Relaxed structures: Ti3PtSi4

A uniaxial stress strained Ti3PtSi4 along [001]. Positive strain is tensile. Indices refer to the conventional cell of the ordered crystal (Pm). The atoms and the rest of the lattice relaxed, so that the only stress is the imposed one.

Ti3PtSi4 (Pm), -2% uniaxial strain along [001], relaxed in PBEsol (VASP):
{"group": "Pm", "cell": {"a": 4.953, "b": 3.747, "c": 6.203, "beta": 91.95}, "sites": [["Pt", "1a", 0.6146, 0, 0.3421], ["Si", "1a", 0.1422, 0, 0.4483], ["Si", "1a", 0.3597, 0, 0.95], ["Si", "1b", 0.6492, 0.5, 0.0561], ["Si", "1b", 0.8495, 0.5, 0.5359], ["Ti", "1a", 0.8774, 0, 0.8186], ["Ti", "1b", 0.1454, 0.5, 0.1735], ["Ti", "1b", 0.362, 0.5, 0.6754]]}

Ti3PtSi4 (Pm), -1% uniaxial strain along [001], relaxed in PBEsol (VASP):
{"group": "Pm", "cell": {"a": 4.938, "b": 3.731, "c": 6.266, "beta": 91.8}, "sites": [["Pt", "1a", 0.6152, 0, 0.3427], ["Si", "1a", 0.1428, 0, 0.4484], ["Si", "1a", 0.3589, 0, 0.9502], ["Si", "1b", 0.6489, 0.5, 0.0557], ["Si", "1b", 0.8495, 0.5, 0.5357], ["Ti", "1a", 0.8778, 0, 0.8166], ["Ti", "1b", 0.1447, 0.5, 0.1737], ["Ti", "1b", 0.3621, 0.5, 0.6769]]}

Ti3PtSi4 (Pm), +1% uniaxial strain along [001], relaxed in PBEsol (VASP):
{"group": "Pm", "cell": {"a": 4.91, "b": 3.702, "c": 6.393, "beta": 91.46}, "sites": [["Pt", "1a", 0.6175, 0, 0.344], ["Si", "1a", 0.1444, 0, 0.4483], ["Si", "1a", 0.3571, 0, 0.9503], ["Si", "1b", 0.6482, 0.5, 0.0551], ["Si", "1b", 0.8495, 0.5, 0.5358], ["Ti", "1a", 0.8782, 0, 0.813], ["Ti", "1b", 0.1432, 0.5, 0.174], ["Ti", "1b", 0.362, 0.5, 0.6795]]}

Ti3PtSi4 (Pm), +2% uniaxial strain along [001], relaxed in PBEsol (VASP):
{"group": "Pm", "cell": {"a": 4.896, "b": 3.689, "c": 6.457, "beta": 91.28}, "sites": [["Pt", "1a", 0.619, 0, 0.3444], ["Si", "1a", 0.1453, 0, 0.4483], ["Si", "1a", 0.3561, 0, 0.9501], ["Si", "1b", 0.6477, 0.5, 0.0549], ["Si", "1b", 0.8495, 0.5, 0.5359], ["Ti", "1a", 0.8782, 0, 0.8116], ["Ti", "1b", 0.1424, 0.5, 0.1741], ["Ti", "1b", 0.3619, 0.5, 0.6806]]}

Ti3PtSi4 (Pm), +2% uniaxial strain along [001], other dimensions held, relaxed in PBEsol (VASP):
{"group": "Pm", "cell": {"a": 4.924, "b": 3.716, "c": 6.457, "beta": 91.65}, "sites": [["Pt", "1a", 0.6169, 0, 0.3463], ["Si", "1a", 0.144, 0, 0.4479], ["Si", "1a", 0.3573, 0, 0.9501], ["Si", "1b", 0.6487, 0.5, 0.0558], ["Si", "1b", 0.8488, 0.5, 0.535], ["Ti", "1a", 0.8782, 0, 0.8109], ["Ti", "1b", 0.1448, 0.5, 0.174], ["Ti", "1b", 0.3613, 0.5, 0.68]]}
